Relaxed structures: Pb2AlNbO6

In Pb2AlNbO6, every Al atom was replaced by Sc, Ga or Bi. Each began in the structure of Pb2AlNbO6, and the atoms and the lattice relaxed within its symmetry.

Pb2AlNbO6 (P4/mmm), relaxed in r2SCAN:
{"group": "P4/mmm", "cell": {"a": 3.954, "c": 7.825}, "sites": [["Al", "1c", 0.5, 0.5, 0], ["Nb", "1d", 0.5, 0.5, 0.5], ["O", "2e", 0, 0.5, 0.5], ["O", "2f", 0, 0.5, 0], ["O", "2h", 0.5, 0.5, 0.2462], ["Pb", "2g", 0, 0, 0.2166]]}

Pb2AlNbO6 (P4/mmm), relaxed in r2SCAN+rVV10:
{"group": "P4/mmm", "cell": {"a": 3.944, "c": 7.8}, "sites": [["Al", "1c", 0.5, 0.5, 0], ["Nb", "1d", 0.5, 0.5, 0.5], ["O", "2e", 0, 0.5, 0.5], ["O", "2f", 0, 0.5, 0], ["O", "2h", 0.5, 0.5, 0.2459], ["Pb", "2g", 0, 0, 0.217]]}

Pb2ScNbO6 (P4/mmm), unstable to distortion according to a learned potential, relaxed in r2SCAN:
{"group": "P4/mmm", "cell": {"a": 4.058, "c": 8.165}, "sites": [["Nb", "1d", 0.5, 0.5, 0.5], ["O", "2e", 0, 0.5, 0.5], ["O", "2f", 0, 0.5, 0], ["O", "2h", 0.5, 0.5, 0.2608], ["Pb", "2g", 0, 0, 0.2208], ["Sc", "1c", 0.5, 0.5, 0]]}

Pb2ScNbO6 (P4/mmm), unstable to distortion according to a learned potential, relaxed in r2SCAN+rVV10:
{"group": "P4/mmm", "cell": {"a": 4.047, "c": 8.137}, "sites": [["Nb", "1d", 0.5, 0.5, 0.5], ["O", "2e", 0, 0.5, 0.5], ["O", "2f", 0, 0.5, 0], ["O", "2h", 0.5, 0.5, 0.2604], ["Pb", "2g", 0, 0, 0.221], ["Sc", "1c", 0.5, 0.5, 0]]}

Pb2GaNbO6 (P4/mmm), unstable to distortion according to a learned potential, relaxed in r2SCAN:
{"group": "P4/mmm", "cell": {"a": 3.982, "c": 7.962}, "sites": [["Ga", "1c", 0.5, 0.5, 0], ["Nb", "1d", 0.5, 0.5, 0.5], ["O", "2e", 0, 0.5, 0.5], ["O", "2f", 0, 0.5, 0], ["O", "2h", 0.5, 0.5, 0.2522], ["Pb", "2g", 0, 0, 0.2172]]}

Pb2GaNbO6 (P4/mmm), unstable to distortion according to a learned potential, relaxed in r2SCAN+rVV10:
{"group": "P4/mmm", "cell": {"a": 3.971, "c": 7.932}, "sites": [["Ga", "1c", 0.5, 0.5, 0], ["Nb", "1d", 0.5, 0.5, 0.5], ["O", "2e", 0, 0.5, 0.5], ["O", "2f", 0, 0.5, 0], ["O", "2h", 0.5, 0.5, 0.2517], ["Pb", "2g", 0, 0, 0.2175]]}

Pb2BiNbO6 (P4/mmm), unstable to distortion according to a learned potential, relaxed in r2SCAN:
{"group": "P4/mmm", "cell": {"a": 4.239, "c": 8.453}, "sites": [["Bi", "1c", 0.5, 0.5, 0], ["Nb", "1d", 0.5, 0.5, 0.5], ["O", "2e", 0, 0.5, 0.5], ["O", "2f", 0, 0.5, 0], ["O", "2h", 0.5, 0.5, 0.2731], ["Pb", "2g", 0, 0, 0.2499]]}

Pb2BiNbO6 (P4/mmm), unstable to distortion according to a learned potential, relaxed in r2SCAN+rVV10:
{"group": "P4/mmm", "cell": {"a": 4.222, "c": 8.422}, "sites": [["Bi", "1c", 0.5, 0.5, 0], ["Nb", "1d", 0.5, 0.5, 0.5], ["O", "2e", 0, 0.5, 0.5], ["O", "2f", 0, 0.5, 0], ["O", "2h", 0.5, 0.5, 0.2722], ["Pb", "2g", 0, 0, 0.2506]]}

Pb2ScNbO6 (P4/mmm), held on the lattice of Pb2AlNbO6, relaxed in r2SCAN:
{"group": "P4/mmm", "cell": {"a": 3.954, "c": 7.826}, "sites": [["Nb", "1d", 0.5, 0.5, 0.5], ["O", "2e", 0, 0.5, 0.5], ["O", "2f", 0, 0.5, 0], ["O", "2h", 0.5, 0.5, 0.2573], ["Pb", "2g", 0, 0, 0.223], ["Sc", "1c", 0.5, 0.5, 0]]}

Pb2ScNbO6 (P4/mmm), held on the lattice of Pb2AlNbO6, relaxed in PBEsol:
{"group": "P4/mmm", "cell": {"a": 3.943, "c": 7.803}, "sites": [["Nb", "1d", 0.5, 0.5, 0.5], ["O", "2e", 0, 0.5, 0.5], ["O", "2f", 0, 0.5, 0], ["O", "2h", 0.5, 0.5, 0.2568], ["Pb", "2g", 0, 0, 0.2232], ["Sc", "1c", 0.5, 0.5, 0]]}

Pb2ScNbO6 (P4/mmm), held on the lattice of Pb2AlNbO6, relaxed in r2SCAN+rVV10:
{"group": "P4/mmm", "cell": {"a": 3.944, "c": 7.8}, "sites": [["Nb", "1d", 0.5, 0.5, 0.5], ["O", "2e", 0, 0.5, 0.5], ["O", "2f", 0, 0.5, 0], ["O", "2h", 0.5, 0.5, 0.257], ["Pb", "2g", 0, 0, 0.2232], ["Sc", "1c", 0.5, 0.5, 0]]}
